Relaxed structures: SnGeO2

In SnGeO2, every Sn atom was replaced by Mg or Pb. Each began in the structure of SnGeO2, and the atoms and the lattice relaxed within its symmetry.

SnGeO2 (P4/nmm), relaxed in vdW-DF-cx (SIESTA):
{"group": "P4/nmm", "origin": 2, "cell": {"a": 3.759, "c": 9.088}, "sites": [["Ge", "2c", 0.25, 0.25, 0.6104], ["O", "2a", 0.25, 0.75, 0], ["O", "2b", 0.25, 0.75, 0.5], ["Sn", "2c", 0.25, 0.25, 0.1337]]}

MgGeO2 (P4/nmm), unstable to distortion according to a learned potential, relaxed in rev-vdW-DF2 (VASP):
{"group": "P4/nmm", "origin": 2, "cell": {"a": 3.882, "c": 8.191}, "sites": [["Ge", "2c", 0.25, 0.25, 0.6142], ["Mg", "2c", 0.25, 0.25, 0.9767], ["O", "2a", 0.25, 0.75, 0], ["O", "2b", 0.25, 0.75, 0.5]]}

MgGeO2 (P4/nmm), unstable to distortion according to a learned potential, relaxed in vdW-DF-cx (SIESTA):
{"group": "P4/nmm", "origin": 2, "cell": {"a": 3.926, "c": 8.088}, "sites": [["Ge", "2c", 0.25, 0.25, 0.6163], ["Mg", "2c", 0.25, 0.25, 0.9859], ["O", "2a", 0.25, 0.75, 0], ["O", "2b", 0.25, 0.75, 0.5]]}

PbGeO2 (P4/nmm), unstable to distortion according to a learned potential, relaxed in rev-vdW-DF2 (VASP):
{"group": "P4/nmm", "origin": 2, "cell": {"a": 3.82, "c": 9.496}, "sites": [["Ge", "2c", 0.25, 0.25, 0.6009], ["O", "2a", 0.25, 0.75, 0], ["O", "2b", 0.25, 0.75, 0.5], ["Pb", "2c", 0.25, 0.25, 0.1337]]}

PbGeO2 (P4/nmm), unstable to distortion according to a learned potential, relaxed in vdW-DF-cx (SIESTA):
{"group": "P4/nmm", "origin": 2, "cell": {"a": 3.855, "c": 9.265}, "sites": [["Ge", "2c", 0.25, 0.25, 0.6044], ["O", "2a", 0.25, 0.75, 0], ["O", "2b", 0.25, 0.75, 0.5], ["Pb", "2c", 0.25, 0.25, 0.1382]]}

PbGeO2 (P4/nmm), held on the lattice of SnGeO2, relaxed in rev-vdW-DF2 (VASP):
{"group": "P4/nmm", "origin": 2, "cell": {"a": 3.73, "c": 9.223}, "sites": [["Ge", "2c", 0.25, 0.25, 0.6065], ["O", "2a", 0.25, 0.75, 0], ["O", "2b", 0.25, 0.75, 0.5], ["Pb", "2c", 0.25, 0.25, 0.14]]}

PbGeO2 (P4/nmm), held on the lattice of SnGeO2, relaxed in vdW-DF-cx (SIESTA):
{"group": "P4/nmm", "origin": 2, "cell": {"a": 3.759, "c": 9.088}, "sites": [["Ge", "2c", 0.25, 0.25, 0.6097], ["O", "2a", 0.25, 0.75, 0], ["O", "2b", 0.25, 0.75, 0.5], ["Pb", "2c", 0.25, 0.25, 0.1437]]}
